Relaxed structures from a DFT study of N on O's site in SrTiO3 (Pm-3m)

They can include metastable forms and reference structures, such as a clean host or a free molecule. Learned potentials proposed many of the starting structures, and made any amorphous part.

A periodic cell (NO35Sr12Ti12, charge -1), relaxed in r2SCAN:
60
Lattice="3.9067 7.8133 3.9067 3.9067 3.9067 -7.8133 -3.9067 7.8133 -3.9067" pbc="T T T"
Ti 1.95 9.773 -9.768
Ti 1.873 13.67 -9.763
O -0.004 9.792 -9.745
Sr 0.006 7.811 -7.804
O 1.962 9.763 -7.813
Sr -0.002 11.716 -7.805
O 1.988 13.676 -7.803
Ti 2.036 5.865 -5.864
N 3.908 5.863 -5.869
O 1.904 7.827 -5.856
O 3.911 9.736 -5.863
O 0.003 9.787 -5.885
Ti 1.957 9.761 -5.858
O 1.97 11.718 -5.866
O 5.85 11.724 -5.854
O 0.001 13.661 -5.882
Ti 1.957 13.676 -5.867
O 3.907 13.676 -5.868
Ti 5.856 13.673 -5.853
O 1.959 15.624 -5.854
O 5.849 15.63 -5.863
Ti -1.949 9.768 -5.846
O 1.908 5.854 -3.896
Sr 0.001 7.813 -3.906
Sr 3.907 7.824 -3.897
O -1.888 9.762 -3.917
O 1.962 9.771 -3.911
O 5.869 9.761 -3.906
Sr -0.002 11.715 -3.895
Sr 3.912 11.723 -3.897
O 1.942 13.668 -3.913
O 5.808 13.68 -3.916
Ti 1.95 5.86 -1.965
O 1.967 7.804 -1.957
O 3.914 9.748 -1.96
O -1.893 11.732 -1.958
O 5.806 11.71 -1.96
O -0.006 13.698 -1.964
Ti 1.987 13.673 -1.957
O 3.861 13.68 -1.951
O 1.946 15.638 -1.959
O 0 1.96 -1.911
O 1.951 3.907 -1.948
O -0.002 5.847 -1.946
O -1.909 7.801 -1.948
O 0.049 9.754 -1.936
Ti 1.922 9.768 -1.949
Ti 5.844 9.778 -1.947
O 1.951 11.72 -1.948
Sr 0.002 3.916 -0.008
O 1.955 5.867 -0.004
Sr -0.005 7.818 -0.009
Sr 3.907 7.813 -0.001
O 1.986 9.762 0.008
O 5.842 9.772 0.005
Sr -0.005 11.715 -0.009
Sr 3.909 11.727 -0.011
O 1.927 13.679 0.005
Sr 0 15.614 -0.008
Ti 1.97 5.849 1.949

A periodic cell (NO35Sr12Ti12, charge +1), relaxed in r2SCAN:
60
Lattice="3.9067 7.8133 3.9067 3.9067 3.9067 -7.8133 -3.9067 7.8133 -3.9067" pbc="T T T"
O 0.892 12.293 -9.758
O 1.965 9.885 -7.857
Sr 3.953 11.714 -7.755
O 2.049 13.728 -7.798
Sr -0.086 11.675 -7.671
O 2.022 3.88 -5.888
N 3.993 5.719 -5.86
Ti 1.998 5.809 -5.87
O -1.854 7.813 -5.897
O 2.011 7.765 -5.883
O 3.929 9.673 -5.863
O 0.045 9.803 -5.894
Ti 1.99 9.785 -5.871
O 0.015 13.543 -5.868
Ti 5.853 13.623 -5.851
Ti 1.965 13.691 -5.886
O 3.938 13.832 -5.867
Ti -1.953 9.735 -5.836
O 2.085 11.719 -5.844
O 5.746 11.729 -5.836
O 1.824 15.62 -5.816
O 3.92 17.399 -5.836
Sr 0.071 7.805 -3.992
Sr 0.053 11.758 -3.953
O 1.942 1.984 -3.902
O 1.894 5.845 -3.882
Sr 3.935 7.807 -3.897
O 5.889 9.724 -3.91
O -1.821 9.78 -3.914
O 1.947 9.778 -3.911
Sr 3.913 11.709 -3.891
O 1.987 13.641 -3.889
O 5.806 13.692 -3.932
Sr 3.894 15.598 -3.875
O -1.99 6.01 -3.848
O -1.736 3.929 -1.976
Ti -1.939 5.711 -1.952
Ti 1.932 5.883 -1.968
O -0.052 6.152 -1.951
O 2.153 7.81 -1.966
Ti 2.002 9.737 -1.951
Ti -1.814 9.893 -1.961
O 3.903 9.883 -1.976
O -1.817 11.747 -1.986
Ti 1.977 13.658 -1.963
O -0.006 13.783 -1.991
O 1.819 3.922 -1.933
O 0.014 9.478 -1.931
Ti 5.899 9.755 -1.948
O 1.8 11.713 -1.892
O 3.889 13.562 -1.919
Sr 0.055 3.865 0.014
O 1.935 5.886 0.001
Sr 3.943 7.804 -0.017
O 1.989 9.744 0.011
Sr 0.029 11.727 0.016
Sr 3.956 11.67 -0.038
Ti 1.97 5.871 1.933
O 3.926 9.651 2.006
Sr 3.845 7.754 3.777

A periodic cell (NO35Sr12Ti12, charge +1, atomic moments summing to 1.4 μB), relaxed in r2SCAN:
60
Lattice="3.9067 7.8133 3.9067 3.9067 3.9067 -7.8133 -3.9067 7.8133 -3.9067" pbc="T T T"
O 1.92 11.738 -9.76
O 1.963 5.862 -7.802
O -1.942 9.773 -7.805
O 1.96 9.763 -7.813
Sr 0.003 11.673 -7.761
O 1.933 13.681 -7.824
Sr 3.922 15.633 -7.79
O 2.001 3.925 -5.862
Ti 1.835 5.863 -5.867
N 3.907 5.861 -5.864
O 1.987 7.797 -5.858
O 5.815 7.796 -5.867
Ti -1.97 9.76 -5.858
Ti 1.959 9.765 -5.855
O 3.904 9.781 -5.856
Ti 5.839 9.761 -5.862
O 1.946 11.714 -5.866
Ti 1.952 13.676 -5.854
O 3.907 13.675 -5.866
O 1.946 15.631 -5.853
O 3.911 17.565 -5.851
O -0.001 9.743 -5.835
O 0.003 13.667 -5.847
O 1.996 5.86 -3.926
Sr 0.001 7.814 -3.906
Sr 3.916 7.858 -3.86
O -1.983 9.759 -3.886
O 1.971 9.768 -3.902
O 5.867 9.762 -3.906
Sr 0.011 11.73 -3.922
Sr 3.893 11.714 -3.929
O 1.954 13.665 -3.91
Sr 3.888 15.638 -3.922
O -0.002 1.959 -1.954
O -1.944 3.913 -1.955
Ti -1.958 5.863 -1.957
O 0.002 5.885 -1.988
Ti 1.971 5.868 -1.954
O 1.986 7.821 -1.955
Ti 1.997 9.775 -1.95
O 3.931 9.8 -1.952
O -0.024 13.643 -1.966
Ti 1.91 13.666 -1.955
O 1.923 15.62 -1.959
O 1.954 3.907 -1.949
Ti -1.834 9.765 -1.944
O 0.043 9.763 -1.95
Ti 5.882 9.773 -1.949
O 1.953 11.72 -1.948
O 3.864 13.675 -1.942
Sr -0.002 3.955 -0.053
O 1.932 5.863 -0.008
Sr 0.019 7.803 0.017
Sr 3.907 7.814 0.001
O 1.967 9.766 0.004
Sr 3.897 11.711 0.016
O 1.924 13.681 -0.004
Sr -0.008 15.583 -0.046
Ti 1.956 9.765 1.948
O 1.959 7.809 1.956

A periodic cell (NO35Sr12Ti12, charge +3, atomic moments summing to 1.5 μB), relaxed in r2SCAN:
60
Lattice="3.9067 7.8133 3.9067 3.9067 3.9067 -7.8133 -3.9067 7.8133 -3.9067" pbc="T T T"
O 0.838 12.299 -9.731
O 1.949 9.891 -7.859
O 2.039 13.668 -7.863
O 2.024 5.859 -7.8
O -1.925 9.776 -7.801
Sr 3.957 11.711 -7.754
Sr 3.936 15.658 -7.753
Sr -0.104 11.613 -7.563
O 2.002 3.906 -5.878
Ti 1.788 5.844 -5.879
O -1.885 7.813 -5.882
O 2.028 7.77 -5.887
O 3.944 9.673 -5.895
Ti 1.966 9.781 -5.858
Ti 5.827 9.796 -5.88
O 5.783 11.718 -5.856
O 0.032 13.581 -5.877
Ti 5.845 13.625 -5.868
Ti 1.955 13.695 -5.873
O 1.904 15.62 -5.868
O 3.934 17.507 -5.861
N 4.005 5.535 -5.823
Ti -1.996 9.724 -5.826
O 0.038 9.775 -5.817
O 2.063 11.712 -5.848
O 3.95 13.775 -5.833
Sr 0.066 7.806 -3.989
Sr 0.058 11.78 -3.969
Sr 0.047 3.86 -3.906
O 1.98 5.853 -3.928
O -1.976 6 -3.862
Sr 3.919 7.861 -3.851
O 5.875 9.747 -3.927
O 2.01 9.774 -3.903
Sr 3.882 11.717 -3.914
O 1.969 13.658 -3.904
Sr 3.856 15.619 -3.895
O -1.941 9.724 -3.846
O -1.804 3.922 -1.964
Ti -1.931 5.708 -1.953
Ti 1.944 5.903 -1.96
O -0.033 6.1 -1.962
O 2.131 7.813 -1.955
O 0.063 9.492 -1.982
Ti -1.654 9.94 -1.951
O -1.816 11.722 -1.982
O 0.002 13.747 -1.99
Ti 1.882 13.66 -1.967
O 1.869 3.913 -1.919
Ti 2.066 9.767 -1.949
O 3.936 9.849 -1.942
Ti 5.923 9.792 -1.947
O 1.853 11.72 -1.895
O 3.885 13.614 -1.948
Sr 0.018 3.92 -0.037
O 1.96 5.87 -0.011
Sr 3.947 7.817 -0.039
O 1.965 9.764 0.014
O 3.919 9.682 1.957
Sr 3.817 7.717 3.703

A periodic cell (NO35Sr12Ti12, atomic moments summing to 0.7 μB), relaxed in r2SCAN:
60
Lattice="3.9067 7.8133 3.9067 3.9067 3.9067 -7.8133 -3.9067 7.8133 -3.9067" pbc="T T T"
Ti 1.943 9.761 -9.767
O 1.887 11.738 -9.755
O 1.968 9.758 -7.813
Sr -0.005 11.708 -7.783
O 2.009 13.682 -7.798
O 2.02 3.929 -5.873
Ti 1.934 5.864 -5.864
N 3.907 5.864 -5.873
O 2.012 7.796 -5.851
O 5.802 7.791 -5.869
O 0.014 9.729 -5.898
Ti 1.963 9.774 -5.859
O 3.907 9.788 -5.853
O 1.946 11.713 -5.862
Ti 1.957 13.676 -5.873
O 3.908 13.678 -5.874
Ti -1.95 9.761 -5.845
Ti 5.858 13.673 -5.847
O 1.936 15.631 -5.841
O 3.907 17.551 -5.838
O 1.933 1.977 -3.904
Sr -0.003 3.903 -3.9
O -1.978 5.884 -3.905
O 1.88 5.853 -3.892
Sr 0.003 7.813 -3.907
Sr 3.908 7.829 -3.878
O -1.85 9.753 -3.92
O 1.95 9.764 -3.907
O 5.875 9.755 -3.906
Sr 0.003 11.725 -3.914
Sr 3.901 11.722 -3.912
O 1.943 13.659 -3.913
O 5.777 13.688 -3.921
Sr 3.898 15.624 -3.91
O -1.936 3.915 -1.971
O 3.905 5.848 -1.982
Ti 1.951 5.867 -1.967
Ti -1.932 9.764 -1.951
O 3.931 9.815 -1.971
O -0.023 13.635 -1.963
Ti 1.954 13.668 -1.96
O 1.916 15.623 -1.978
O 0.003 1.959 -1.894
O 1.95 3.907 -1.942
O -0.013 5.907 -1.942
O 2 7.818 -1.949
O 0.043 9.753 -1.926
Ti 1.954 9.773 -1.945
Ti 5.864 9.764 -1.946
O 1.949 11.72 -1.942
O 3.865 13.678 -1.949
Sr 0.004 3.924 -0.032
O 1.946 5.859 -0.001
Sr 0.009 7.817 0.005
Sr 3.907 7.813 0
O 1.995 9.76 0.009
Sr 0.007 11.719 0.006
Sr 0.002 15.61 -0.029
Ti 1.949 5.864 1.948
O 1.964 7.81 1.958

A periodic cell (NO35Sr12Ti12, charge +2, atomic moments summing to 0.7 μB), relaxed in r2SCAN:
60
Lattice="3.9067 7.8133 3.9067 3.9067 3.9067 -7.8133 -3.9067 7.8133 -3.9067" pbc="T T T"
O 0.781 12.405 -9.747
O 1.974 9.901 -7.866
O 1.984 5.869 -7.802
Sr 3.957 11.696 -7.762
O 2.044 13.699 -7.825
Sr 3.927 15.64 -7.772
Sr -0.102 11.625 -7.63
O 2.017 3.888 -5.883
Ti 1.859 5.82 -5.877
N 4.005 5.771 -5.85
O -1.852 7.811 -5.89
O 1.972 7.777 -5.893
O 3.935 9.645 -5.87
O 0.04 9.806 -5.86
Ti 1.975 9.774 -5.869
O 0.026 13.549 -5.856
Ti 1.96 13.683 -5.886
Ti -1.973 9.722 -5.836
O 2.089 11.714 -5.848
O 5.75 11.718 -5.829
O 3.951 13.806 -5.838
O 1.86 15.615 -5.833
O 3.935 17.444 -5.837
Sr 0.068 7.803 -3.99
Sr 0.063 11.754 -3.959
O 1.953 1.971 -3.9
O 1.992 5.853 -3.92
Sr 3.928 7.843 -3.876
O -1.876 9.749 -3.887
O 5.89 9.722 -3.918
O 1.971 9.781 -3.906
Sr 3.895 11.7 -3.903
O 1.99 13.638 -3.889
Sr 3.868 15.611 -3.887
O -1.997 6.019 -3.849
O -1.761 3.914 -1.973
Ti -1.93 5.698 -1.956
Ti 1.942 5.887 -1.964
O -0.031 6.113 -1.981
O 2.154 7.808 -1.967
Ti 2.023 9.744 -1.956
Ti -1.746 9.914 -1.963
O 3.917 9.868 -1.962
O -1.753 11.746 -1.994
Ti 1.921 13.655 -1.97
O 0.002 13.792 -2
O 1.844 3.92 -1.932
O 0.038 9.466 -1.944
Ti 5.913 9.774 -1.949
O 1.81 11.713 -1.874
O 3.885 13.564 -1.915
Sr 0.039 3.903 -0.012
O 1.94 5.884 -0.009
Sr 3.949 7.807 -0.032
O 1.979 9.737 0.021
Sr 3.955 11.666 -0.016
Ti 1.945 5.866 1.934
Ti 1.95 9.706 1.95
O 3.925 9.65 1.986
Sr 3.817 7.72 3.753

A periodic cell (NO35Sr12Ti12, charge -1), relaxed in r2SCAN:
60
Lattice="3.9067 7.8133 3.9067 3.9067 3.9067 -7.8133 -3.9067 7.8133 -3.9067" pbc="T T T"
Ti 1.895 13.685 -9.768
O 1.889 11.703 -9.604
O 1.949 6.029 -7.832
Sr 0.031 7.815 -7.816
O 1.973 9.596 -7.819
Sr 0.017 11.716 -7.821
O 2.021 13.841 -7.81
O 2.112 11.719 -6.027
Ti 2.062 5.873 -5.871
N 3.932 5.982 -5.863
O 3.933 9.612 -5.882
Ti -1.918 9.764 -5.852
Ti 1.988 9.755 -5.861
O 0.028 9.909 -5.876
O 0.027 13.535 -5.896
Ti 1.983 13.671 -5.874
O 3.932 13.804 -5.86
O 3.933 17.463 -5.864
O 1.812 7.827 -5.705
O 5.752 11.723 -5.715
O 1.859 15.625 -5.712
O 1.977 2.113 -3.911
Sr 0.026 3.907 -3.93
O 1.929 5.692 -3.899
O -1.936 6.022 -3.909
Sr -3.879 7.81 -3.914
Sr 0.018 7.801 -3.896
Sr 3.938 7.83 -3.902
O -1.888 9.595 -3.926
O 5.88 9.607 -3.915
O 2.003 9.929 -3.92
Sr 0.033 11.713 -3.923
Sr 3.937 11.729 -3.899
O 1.953 13.515 -3.921
O 2.118 7.803 -2.114
O -1.753 11.731 -2.119
O 5.973 11.709 -2.125
O 2.095 15.633 -2.124
Ti -1.938 5.867 -1.956
Ti 1.975 5.857 -1.974
O 0.073 9.615 -1.966
Ti 1.937 9.763 -1.954
Ti 5.859 9.776 -1.956
O 3.939 9.886 -1.954
O 3.884 13.54 -1.971
Ti 2.014 13.669 -1.964
O 0.016 13.824 -1.954
O 0.026 5.977 -1.941
O 1.863 3.903 -1.797
O 1.843 11.718 -1.806
Sr 0.022 3.919 -0.024
O 1.99 6.022 -0.009
Sr 0.025 7.818 -0.018
Sr 3.934 7.813 0
O 1.992 9.608 -0.002
Sr 0.016 11.727 -0.005
O 2.098 11.718 1.785
Ti 2.003 5.852 1.939
O 3.932 9.645 1.966
Ti 1.977 9.767 1.954

A periodic cell (NO77Sr26Ti26, charge -1), relaxed in r2SCAN:
130
Lattice="11.72 3.9067 0 0 11.72 -3.9067 3.9067 0 11.72" pbc="T T T"
O 1.944 7.812 -1.952
O 5.867 7.808 -1.951
O 3.91 9.739 -1.952
Ti 5.859 9.766 -1.95
Ti 9.764 9.768 -1.951
O 11.718 9.762 -1.953
O 5.87 11.707 -1.952
O 9.775 11.716 -1.95
O 7.819 13.65 -1.955
Ti 9.751 13.684 -1.952
Ti 1.951 9.775 -1.95
O 7.815 9.757 -1.95
O 2.001 11.702 -1.949
O 11.718 13.685 -1.948
O 2.01 1.951 -0.012
Sr 3.904 3.897 0.022
Sr 7.817 3.917 0.021
O 1.948 5.865 0
O 5.846 5.859 -0.006
O 9.715 5.861 -0.013
Sr 3.908 7.809 0.008
Sr 7.819 7.799 0.016
Sr 11.722 7.821 -0.004
O 1.953 9.761 0.005
O 5.859 9.767 0.003
O 9.767 9.766 0.002
Sr 3.901 11.731 -0.01
Sr 7.814 11.724 -0.002
Sr 11.717 11.72 0.003
O 9.767 13.671 0.007
O 3.956 1.942 1.963
Ti 1.873 1.953 1.957
Ti 5.832 1.954 1.958
O 2.007 3.921 1.954
O 5.86 3.907 1.958
O 9.719 3.893 1.954
Ti 1.969 5.85 1.956
O 3.903 5.888 1.955
Ti 5.891 5.861 1.956
O 7.768 5.868 1.958
Ti 9.852 5.862 1.955
N 11.722 5.862 1.953
O 1.941 7.816 1.96
O 5.855 7.826 1.956
O 9.718 7.83 1.959
Ti 1.953 9.763 1.958
O 3.904 9.771 1.959
Ti 5.862 9.766 1.955
O 7.809 9.795 1.957
Ti 9.767 9.757 1.958
O 11.721 9.751 1.957
O 5.85 11.723 1.959
O 9.777 11.72 1.958
O 7.817 13.669 1.971
Ti 9.767 13.671 1.959
O 11.721 13.679 1.956
O 1.999 1.954 3.926
O 5.882 1.951 3.92
Sr 3.905 3.897 3.89
Sr 7.817 3.916 3.89
Sr 11.718 3.899 3.915
O 5.842 5.862 3.917
O 9.72 5.858 3.925
Sr 3.908 7.807 3.902
Sr 7.819 7.799 3.895
Sr 11.72 7.819 3.915
O 5.861 9.767 3.91
O 9.767 9.77 3.913
O 13.669 9.766 3.914
Sr 3.907 11.725 3.908
Sr 7.814 11.72 3.909
Sr 11.72 11.717 3.908
O 9.782 13.67 3.909
O 13.674 13.672 3.91
O 3.912 1.958 5.877
Ti 5.859 1.951 5.864
O 5.862 3.907 5.865
O 9.764 3.904 5.866
O 13.671 3.905 5.865
O 3.902 5.857 5.871
Ti 5.858 5.857 5.859
O 7.804 5.862 5.88
Ti 9.759 5.858 5.852
O 11.718 5.86 5.852
Ti 13.678 5.859 5.854
O 5.857 7.813 5.862
O 9.766 7.814 5.864
O 13.669 7.815 5.869
O 3.908 9.763 5.856
Ti 5.861 9.764 5.861
O 7.813 9.764 5.866
Ti 9.765 9.766 5.865
O 11.718 9.767 5.867
Ti 13.675 9.765 5.864
O 5.86 11.716 5.861
O 9.767 11.719 5.865
O 13.673 11.719 5.862
Ti 9.766 13.675 5.865
O 11.724 13.674 5.86
Ti 13.672 13.674 5.862
O 5.856 1.953 7.821
Sr 3.908 3.901 7.818
Sr 7.811 3.906 7.816
Sr 11.72 3.912 7.816
O 5.85 5.861 7.817
O 9.76 5.859 7.812
O 13.679 5.857 7.817
Sr 3.905 7.814 7.82
Sr 7.812 7.811 7.817
Sr 11.719 7.804 7.818
O 5.856 9.762 7.814
O 9.768 9.762 7.816
O 13.668 9.769 7.817
Sr 3.907 11.712 7.813
Sr 7.808 11.731 7.832
Sr 11.718 11.726 7.822
O 9.778 13.673 7.809
O 13.681 13.669 7.812
O 7.821 1.95 9.745
O 11.714 5.853 9.747
O 3.909 1.95 9.79
Ti 5.865 1.953 9.781
O 5.86 3.908 9.77
O 9.764 3.905 9.767
O 13.679 3.904 9.768
Ti 5.859 5.864 9.769
O 7.809 5.861 9.761
Ti 9.765 5.859 9.769
Ti 13.671 5.859 9.777
O 13.677 7.812 9.765

A periodic cell (NO77Sr26Ti26, charge +1, atomic moments summing to 1.4 μB), relaxed in r2SCAN:
130
Lattice="11.72 3.9067 0 0 11.72 -3.9067 3.9067 0 11.72" pbc="T T T"
O 5.876 13.674 -3.905
O 1.966 7.818 -1.955
O 5.852 7.817 -1.953
Ti 1.954 9.764 -1.953
O 3.905 9.801 -1.951
Ti 5.864 9.772 -1.954
O 7.815 9.759 -1.952
Ti 9.763 9.769 -1.957
O 5.889 11.724 -1.953
O 9.76 11.724 -1.952
O 7.835 13.705 -1.953
Ti 9.787 13.67 -1.953
O 11.725 13.66 -1.952
O 1.917 11.735 -1.949
Sr 11.719 7.864 -0.052
O 1.92 1.951 0.016
Sr 3.917 3.92 -0.021
Sr 7.801 3.895 -0.022
O 1.946 5.862 0
O 5.845 5.86 0.002
O 9.794 5.861 0.014
Sr 3.9 7.819 -0.004
Sr 7.794 7.83 -0.017
O 1.952 9.765 0.003
O 5.861 9.767 0.001
O 9.768 9.764 0.001
Sr 3.926 11.7 0.019
Sr 7.822 11.715 0.006
Sr 11.718 11.72 0.001
O 9.771 13.676 0.003
O 3.946 1.948 1.954
Ti 2.07 1.954 1.956
Ti 5.91 1.954 1.954
O 1.912 3.892 1.952
O 5.859 3.906 1.955
O 9.81 3.922 1.953
O 3.884 5.83 1.952
Ti 1.93 5.865 1.955
Ti 5.808 5.856 1.954
O 7.774 5.863 1.96
Ti 9.65 5.861 1.954
N 11.72 5.86 1.953
O 1.958 7.809 1.957
O 5.832 7.808 1.954
O 9.803 7.798 1.956
O 7.816 9.732 1.954
Ti 1.955 9.763 1.961
O 3.905 9.772 1.957
Ti 5.858 9.76 1.956
Ti 9.765 9.768 1.957
O 11.714 9.779 1.956
O 5.869 11.715 1.956
O 9.755 11.715 1.957
Ti 9.762 13.671 1.962
O 11.718 13.668 1.96
O 1.923 1.956 3.895
O 5.879 1.95 3.907
Sr 3.919 3.918 3.93
Sr 7.802 3.893 3.93
O 5.838 5.859 3.907
O 9.805 5.858 3.894
Sr 3.9 7.817 3.914
Sr 7.794 7.827 3.924
O 5.865 9.763 3.907
O 9.766 9.762 3.909
O 13.671 9.762 3.909
Sr 3.907 11.716 3.902
Sr 7.812 11.719 3.909
Sr 11.716 11.725 3.913
O 9.759 13.671 3.912
O 13.674 13.672 3.908
Sr 11.721 3.857 3.961
Sr 11.719 7.861 3.961
O 3.904 1.947 5.836
O 7.82 5.858 5.832
Ti 5.862 1.948 5.859
O 7.814 1.955 5.864
O 5.859 3.905 5.86
O 9.769 3.905 5.864
O 13.67 3.906 5.86
O 3.907 5.859 5.868
Ti 5.861 5.86 5.858
Ti 9.772 5.86 5.868
O 11.722 5.859 5.872
Ti 13.669 5.859 5.865
O 5.862 7.812 5.861
O 9.767 7.812 5.861
O 13.676 7.812 5.863
O 3.907 9.768 5.859
Ti 5.861 9.764 5.858
O 7.813 9.765 5.863
Ti 9.765 9.768 5.865
O 11.72 9.764 5.862
Ti 13.679 9.769 5.865
O 5.86 11.72 5.861
O 9.763 11.72 5.862
O 13.674 11.72 5.861
Ti 9.764 13.673 5.863
O 11.72 13.674 5.858
Ti 13.669 13.671 5.858
O 5.858 1.951 7.815
Sr 3.91 3.909 7.809
Sr 7.811 3.906 7.814
Sr 11.719 3.905 7.821
O 5.871 5.862 7.811
O 9.764 5.861 7.814
O 13.678 5.858 7.815
Sr 3.91 7.808 7.811
Sr 7.815 7.814 7.814
Sr 11.721 7.815 7.82
O 5.859 9.771 7.814
O 9.764 9.769 7.816
O 13.67 9.769 7.815
Sr 3.908 11.671 7.763
Sr 7.832 11.704 7.798
Sr 11.727 11.717 7.807
O 13.677 13.676 7.814
O 3.906 1.954 9.762
Ti 5.854 1.952 9.764
O 7.807 1.955 9.793
O 5.858 3.908 9.769
O 9.767 3.908 9.768
O 13.672 3.908 9.769
O 3.908 5.866 9.762
Ti 5.865 5.865 9.763
O 7.813 5.857 9.769
Ti 9.764 5.863 9.77
O 11.723 5.864 9.788
Ti 13.68 5.861 9.764
O 13.678 7.814 9.767

A periodic cell (NO77Sr26Ti26, charge +3, atomic moments summing to 1.5 μB), relaxed in r2SCAN:
130
Lattice="11.72 3.9067 0 0 11.72 -3.9067 3.9067 0 11.72" pbc="T T T"
O 2.069 7.82 -1.962
Ti 1.958 9.6 -1.957
O 7.801 9.681 -1.955
Ti 5.856 9.797 -1.955
Ti 9.748 9.769 -1.962
O 5.994 11.721 -1.958
O 9.695 11.714 -1.956
O 11.724 13.601 -1.958
Ti 9.81 13.675 -1.953
O 5.728 7.834 -1.936
O 11.725 9.835 -1.947
O 3.848 10.012 -1.947
O 7.826 13.754 -1.947
Sr 3.968 3.949 -0.075
Sr 11.678 7.843 -0.057
O 1.919 9.935 -0.054
O 5.874 1.968 0.003
Sr 7.793 3.892 -0.043
O 5.844 5.849 0.005
O 9.799 5.834 0.014
O 1.957 5.86 -0.009
Sr 3.936 7.81 0.02
Sr 7.778 7.83 -0.029
O 9.764 9.744 0.003
O 5.852 9.775 0.004
Sr 7.829 11.706 0.011
Sr 11.66 11.698 0.015
O 9.766 13.658 0.011
O 1.958 1.92 0.053
Sr 3.981 11.706 0.08
O 3.941 1.727 1.941
O 2.022 3.93 1.949
Ti 9.587 5.83 1.95
Ti 1.92 5.962 1.943
O 1.923 7.84 1.862
O 5.869 7.803 1.942
O 3.899 9.744 1.942
O 11.732 9.743 1.946
O 0.837 0.543 1.956
Ti 5.965 1.952 1.96
Ti 2.207 2.152 1.951
O 5.759 3.898 1.975
O 9.774 3.896 1.951
N 11.805 5.49 1.96
O 7.779 5.829 1.952
O 3.889 5.914 1.958
Ti 5.769 5.859 1.96
O 9.888 7.742 1.955
Ti 5.862 9.747 1.961
O 7.828 9.707 1.953
Ti 9.76 9.739 1.959
Ti 1.949 9.803 1.959
O 5.855 11.703 1.984
O 9.776 11.686 1.961
O 7.807 13.637 1.954
Ti 9.734 13.634 1.986
O 11.708 13.668 1.977
O 1.983 1.925 3.851
O 5.859 1.944 3.912
O 9.79 5.832 3.889
O 5.856 5.89 3.917
Sr 3.901 7.835 3.928
Sr 7.789 7.821 3.935
O 5.864 9.728 3.919
O 9.761 9.74 3.905
O 13.668 9.802 3.887
Sr 3.898 11.717 3.892
Sr 7.803 11.702 3.904
Sr 11.69 11.726 3.915
O 9.738 13.645 3.915
O 13.674 13.639 3.885
Sr 7.8 3.882 3.951
Sr 3.959 3.965 3.994
Sr 11.692 7.856 3.966
Sr 11.609 3.803 4.152
O 11.723 5.837 5.84
O 13.658 7.811 5.809
O 3.898 9.772 5.838
O 5.878 11.722 5.82
O 11.71 13.634 5.837
Ti 13.633 13.645 5.834
Ti 5.858 1.946 5.872
O 3.906 1.962 5.865
O 5.883 3.907 5.853
O 9.727 3.893 5.894
O 13.681 3.915 5.897
O 3.906 5.839 5.858
Ti 5.86 5.857 5.879
O 7.814 5.887 5.853
Ti 9.759 5.862 5.868
Ti 13.665 5.872 5.857
O 5.837 7.825 5.948
O 9.782 7.805 5.851
O 7.802 9.738 5.873
Ti 5.858 9.754 5.86
Ti 9.763 9.762 5.86
O 11.714 9.77 5.857
Ti 13.667 9.769 5.852
O 9.732 11.712 5.865
O 13.683 11.711 5.861
Ti 9.752 13.676 5.862
Sr 15.516 15.523 7.567
Sr 7.878 11.697 7.738
O 5.867 1.978 7.825
Sr 3.896 3.895 7.807
Sr 7.819 3.889 7.806
Sr 11.7 3.911 7.838
O 5.857 5.837 7.826
O 9.778 5.882 7.814
O 13.66 5.893 7.803
Sr 3.862 7.775 7.785
Sr 7.848 7.781 7.782
Sr 11.712 7.823 7.812
O 9.746 9.754 7.817
O 13.671 9.75 7.806
Sr 11.73 11.709 7.804
O 13.66 13.67 7.799
O 5.831 9.941 7.865
O 13.615 3.902 9.725
Ti 13.66 5.876 9.746
O 3.904 1.91 9.764
Ti 5.849 1.912 9.763
O 7.802 1.99 9.793
O 5.803 3.894 9.804
O 9.805 3.91 9.752
Ti 5.853 5.767 9.766
O 7.806 5.79 9.758
Ti 9.755 5.878 9.763
O 11.714 5.935 9.788
O 13.735 7.812 9.773
